K2InMnF6 (Fm-3m)

The starting structure is that of RbInF3 (Fm-3m), with the In on one of its sites replaced by Mn, and Rb replaced by K.

Method
VASP relaxed the atoms and the lattice in PBE+U, with PBE PAW potentials (F, K_sv, Mn_pv, In_d), a 520 eV cutoff, Gaussian smearing of 0.05 eV, U = 3.9 eV on Mn d and 5×5×5 k-points along the computed cell's own vectors. r2SCAN was run once at that geometry, with no U, from the same starting spins. The spins are collinear and spin–orbit coupling is left out, so no moment has an orbital part. An atom's moment is the part within a sphere round it, so the atoms' moments needn't add up to the cell's. In a test, such moments on V to Ni lay typically 0.2 to 0.4 μB from measured ordered moments. In a test, a search of spin orders like the one below ended with antiparallel spins for three in four known antiferromagnets, and with parallel ones for seven in eight ferromagnets.

Computing times, on virtual CPUs of a shared server
Method | k-points | Work | Runs | Total CPU time
PBE+U (VASP) | 5×5×5 | 1 cell of 10 atoms, relaxed | 7 | 2.8 h
r2SCAN (VASP) | 5×5×5 | 1 cell of 10 atoms, fixed geometry | 1 | 13 min
A total includes any relaxation, mostly from another method's geometry, and further runs for band edges, spin states, other properties or references, whose cells and meshes can differ.

A machine-learned potential finds that the relaxed structure, once disturbed, distorts and gains about 49 meV per atom or more. In a metal, r2SCAN tends to overstate moments. The PBE+U formation energy is against the pure elements, each relaxed by the same method but with no U on Mn. It includes the fitted corrections of Wang et al. (2021) that the Materials Project uses: −0.462 eV for each F and −1.668 eV for each Mn. In a test on known compounds, such values lay typically 0.05 eV per atom from measured enthalpies, and over 0.18 in one case of ten. It doesn't show whether the crystal is stable against other compounds.

Results
Property | Method and value
Net spin moment of the 10-atom cell | PBE+U gives 4.43 μB, r2SCAN gives 4.24 μB
Formation energy | PBE+U gives −2.809 eV/atom
Volume | PBE+U gives 17.25 Å³ per atom

In PBE+U the state given has parallel spins, and no gap or one of under 0.1 eV. Its spins started with sizes of 5 μB on Mn. The crystal was first relaxed from a start with parallel spins, and two other patterns of signs were then tried at that geometry. The first state is the one given. The nearest other had antiparallel spins that cancel, and lay 17 meV per atom of Mn above it. An order that wasn't tried may lie lower. The relaxation kept the symmetry of the atoms and their starting spins. Any distortions of under 0.02 Å were then averaged out.

Structure
The crystal is cubic (Fm-3m). Its 10-atom cell in POSCAR format:
K2InMnF6
1.0
0 4.4187 4.4187
4.4187 0 4.4187
4.4187 4.4187 0
F K Mn In
6 2 1 1
Direct
0.7598 0.2402 0.2402
0.2402 0.2402 0.7598
0.2402 0.7598 0.7598
0.2402 0.7598 0.2402
0.7598 0.2402 0.7598
0.7598 0.7598 0.2402
0.75 0.75 0.75
0.25 0.25 0.25
0 0 0
0.5 0.5 0.5

Spin moments in μB, in the same order of atoms:
PBE+U: −0.01 −0.01 −0.01 −0.01 −0.01 −0.01 0.00 0.00 4.61 −0.20
r2SCAN: −0.01 −0.01 −0.01 −0.01 −0.01 −0.01 0.00 0.00 4.52 −0.28